Relaxed structures: BiSbTe3

In a sheet of BiSbTe3, every Te atom was replaced by S or Se. Each began in the structure of BiSbTe3, and the atoms and the in-plane lattice relaxed within its symmetry.

A sheet of BiSbS3, relaxed in PBE (GPAW):
10
Lattice="3.9703 0 0 0 7.0786 0 0 0 19.6167" pbc="T T F"
S 2.978 3.085 6.525
S 0.993 6.302 6.525
Sb 0.993 4.158 7.847
Bi 2.978 0.52 8.043
S 0.993 1.634 9.815
S 2.978 5.444 9.801
Bi 0.993 6.558 11.574
Sb 2.978 2.92 11.77
S 2.978 0.777 13.092
S 0.993 3.993 13.092
